Relaxed structures: ScNbS4

Biaxial strain was applied to ScNbS4 in the (100) plane. Positive strain is tensile. Indices refer to the conventional cell of the ordered crystal (P2/m). On the hexagonal axes of the simpler crystal in which Sc and Nb aren't told apart, (100) is of the type {0001}. The atoms and the rest of the lattice relaxed, so that the only stress is the imposed one.

ScNbS4 (P2/m), +0.75% biaxial strain in the (100) plane, relaxed in PBE+D3(BJ) (VASP):
{"group": "P2/m", "cell": {"a": 5.536, "b": 3.513, "c": 6.185, "beta": 90.06}, "sites": [["Nb", "1f", 0, 0.5, 0.5], ["S", "2m", 0.2619, 0, 0.3432], ["S", "2n", 0.2586, 0.5, 0.8177], ["Sc", "1a", 0, 0, 0]]}

ScNbS4 (P2/m), +1.5% biaxial strain in the (100) plane, relaxed in PBE+D3(BJ) (VASP):
{"group": "P2/m", "cell": {"a": 5.52, "b": 3.54, "c": 6.231, "beta": 90.05}, "sites": [["Nb", "1f", 0, 0.5, 0.5], ["S", "2m", 0.2607, 0, 0.3439], ["S", "2n", 0.257, 0.5, 0.8173], ["Sc", "1a", 0, 0, 0]]}

ScNbS4 (P2/m), +2.25% biaxial strain in the (100) plane, relaxed in PBE+D3(BJ) (VASP):
{"group": "P2/m", "cell": {"a": 5.504, "b": 3.566, "c": 6.277, "beta": 90.04}, "sites": [["Nb", "1f", 0, 0.5, 0.5], ["S", "2m", 0.2596, 0, 0.3445], ["S", "2n", 0.2555, 0.5, 0.8169], ["Sc", "1a", 0, 0, 0]]}

ScNbS4 (P2/m), +2.25% biaxial strain in the (100) plane, other dimensions held, relaxed in PBE+D3(BJ) (VASP):
{"group": "P2/m", "cell": {"a": 5.552, "b": 3.566, "c": 6.277, "beta": 90.08}, "sites": [["Nb", "1f", 0, 0.5, 0.5], ["S", "2m", 0.2577, 0, 0.3446], ["S", "2n", 0.2537, 0.5, 0.817], ["Sc", "1a", 0, 0, 0]]}
